AgCu5 (P2/m)

AgCu5 was modelled from NiCu5 (P2/m) by replacing Ni by Al, then replacing Al by Ag.

Method
We optimised the atoms and lattice with plane-wave PBEsol, keeping the symmetry. For comparison we relaxed it with the machine-learned potential MACE-MPA-0.

Computing times, on virtual CPUs of a shared AMD EPYC server
Method | k-points | One run
PBEsol | 9×14×6 | 72 s on 1 CPU
r2SCAN | 9×14×6 | 50 s on 1 CPU
MACE-MPA-0 | n/a | under 1 s on 1 CPU
One run is the wall time to compute the 6-atom cell from scratch, at fixed geometry with those k-points, plus any analysis of its bands, orbitals and charges, which differs between methods.

The density of states is a broadened average over interpolated bands, and can be 20% or more from the value at the Fermi level itself.

Structure
data_AgCu5
_symmetry_space_group_name_H-M 'P2/m'
_symmetry_Int_Tables_number 10
_cell_length_a 4.452
_cell_length_b 2.632
_cell_length_c 6.297
_cell_angle_alpha 90
_cell_angle_beta 91.54
_cell_angle_gamma 90
loop_
_atom_site_label
_atom_site_fract_x
_atom_site_fract_y
_atom_site_fract_z
Ag1 0 0 0
Cu1 0.5 0.5 0
Cu2 0.6582 0 0.3347
Cu3 0.1714 0.5 0.3479

Properties
Formation energy (eV/atom): PBEsol gives 0.070, MACE-MPA-0 gives 0.070
Volume per atom (Å³): PBEsol gives 12.29, MACE-MPA-0 gives 13.13
Bulk modulus (GPa): PBEsol gives 156, MACE-MPA-0 gives 121
Density of states at E_F (states/eV per atom): PBEsol gives 0.28
Shear modulus (GPa): PBEsol gives 48, MACE-MPA-0 gives 41
Debye temperature from elasticity (K): PBEsol gives 325, MACE-MPA-0 gives 303
Highest phonon at Γ (cm⁻¹): PBEsol gives 261, MACE-MPA-0 gives 234

It has no band gap in PBEsol, and the states at the Fermi level are mainly Cu s and Cu d.

Stability
At 0 K, PBEsol finds no imaginary vibration at the zone centre. In PBEsol it is unstable against its elements.